CsBaH3 (Pm-3m)

This crystal was built from CsCaH3 (Pm-3m) by replacing Ca by Ba.

How was it computed?
Structure relaxed by r2SCAN in the program VASP. Also run on that structure: the hybrid HSE06+D3(BJ) (VASP) and PBEsol+SOC (GPAW). Relaxed separately: PBEsol (Quantum ESPRESSO).

Computing times, on virtual CPUs of a shared Intel Xeon server
Method | k-points | One run
r2SCAN (VASP) | 8×8×8 | not given
r2SCAN (GPAW) | 8×8×8 | 96 s on 2 CPUs
PBEsol (Quantum ESPRESSO) | 8×8×8 | not given
PBEsol+SOC (GPAW) | 8×8×8 | 50 s on 2 CPUs
LAK (VASP) | 8×8×8 | not given
HSE06+D3(BJ) (VASP) | 5×5×5 | not given
One run is the wall time to compute the 5-atom cell from scratch, at fixed geometry with those k-points, plus any analysis of its bands, orbitals and charges, which differs between methods.

A machine-learned potential finds that this structure, once disturbed, distorts and gains at least 15 meV per atom.

Where are the atoms?
{"space_group": "Pm-3m (No. 221)", "abc_angstrom": [5.184, 5.184, 5.184], "angles": [90, 90, 90], "sites": [["H", "3c", 0, 0.5, 0.5], ["Ba", "1b", 0.5, 0.5, 0.5], ["Cs", "1a", 0, 0, 0]]}

Ba has 6 H at 2.59 Å.

What does the calculation predict?
Property | r2SCAN | HSE06+D3(BJ) | PBEsol | PBEsol+SOC
Band gap (eV) | 2.55 | 3.15 | 1.89 | 1.86
Formation energy (eV/atom) | −0.402 | n/a | −0.309 | n/a
Volume per atom (Å³) | 27.86 | n/a | 26.90 | n/a
Bulk modulus (GPa) | n/a | n/a | 17 | n/a
Harmonic-mean electron mass (m_e) | 0.509 | n/a | 0.480 | 0.481
Harmonic-mean hole mass (m_e) | 0.77 | n/a | 0.67 | 0.66

In r2SCAN the gap is direct; the valence edge is mainly H s; the conduction edge is mainly Ba d and Cs s.

What is known of its stability?
At 0 K, PBEsol finds it unstable, with imaginary vibration at the zone centre (down to 267i cm⁻¹).